Relaxed structures: Sc2NiGa

The outermost plane of Ni on both faces of a (110) film of Sc2NiGa was replaced by Co, Cu or Pd. The film has 16 atoms in its cell. They relaxed, at the in-plane lattice that an earlier step gave it.

A (110) film of Sc2NiGa, about 9 Å thick (on the ordered crystal's own axes), relaxed in PBEsol:
16
Lattice="6.521 0 0 0 4.5281 0 0 0 19.7928" pbc="T T F"
Ga 3.261 0 6.447
Sc 1.537 2.264 6.47
Sc 4.984 2.264 6.47
Ni 0 0 6.816
Ni 0 2.264 8.589
Ga 3.261 2.264 8.727
Sc 1.508 0 8.789
Sc 5.013 0 8.789
Sc 1.508 2.264 11.004
Sc 5.013 2.264 11.004
Ga 3.261 0 11.065
Ni 0 0 11.203
Ni 0 2.264 12.977
Sc 1.537 0 13.323
Sc 4.984 0 13.323
Ga 3.261 2.264 13.345

A (110) film of Sc2NiGa, about 9 Å thick (on the ordered crystal's own axes), with Co for the outermost Ni, relaxed in PBEsol:
16
Lattice="6.521 0 0 0 4.5281 0 0 0 19.8979" pbc="T T F"
Ga 3.261 0 6.543
Sc 1.5 2.264 6.51
Sc 5.021 2.264 6.51
Co 0 0 6.896
Ni 0 2.264 8.685
Sc 1.497 0 8.822
Sc 5.024 0 8.822
Ga 3.261 2.264 8.779
Ga 3.261 0 11.119
Sc 1.497 2.264 11.076
Sc 5.024 2.264 11.076
Ni 0 0 11.213
Co 0 2.264 13.002
Sc 1.5 0 13.388
Sc 5.021 0 13.388
Ga 3.261 2.264 13.355

A (110) film of Sc2NiGa, about 9 Å thick (on the ordered crystal's own axes), with Cu for the outermost Ni, relaxed in PBEsol:
16
Lattice="6.521 0 0 0 4.5281 0 0 0 19.8979" pbc="T T F"
Ga 3.261 0 6.498
Sc 1.586 2.264 6.491
Sc 4.935 2.264 6.491
Cu 0 0 6.752
Ni 0 2.264 8.471
Ga 3.261 2.264 8.784
Sc 1.499 0 8.868
Sc 5.022 0 8.868
Sc 1.499 2.264 11.029
Sc 5.022 2.264 11.029
Ga 3.261 0 11.114
Ni 0 0 11.427
Cu 0 2.264 13.146
Sc 1.586 0 13.407
Sc 4.935 0 13.407
Ga 3.261 2.264 13.4

A (110) film of Sc2NiGa, about 9 Å thick (on the ordered crystal's own axes), with Pd for the outermost Ni, relaxed in PBEsol:
16
Lattice="6.521 0 0 0 4.5281 0 0 0 19.8979" pbc="T T F"
Ga 3.261 0 6.413
Sc 1.585 2.264 6.481
Sc 4.936 2.264 6.481
Pd 0 0 6.73
Ni 0 2.264 8.717
Ga 3.261 2.264 8.762
Sc 1.535 0 8.851
Sc 4.986 0 8.851
Sc 1.535 2.264 11.047
Sc 4.986 2.264 11.047
Ga 3.261 0 11.136
Ni 0 0 11.181
Pd 0 2.264 13.168
Sc 1.585 0 13.417
Sc 4.936 0 13.417
Ga 3.261 2.264 13.485
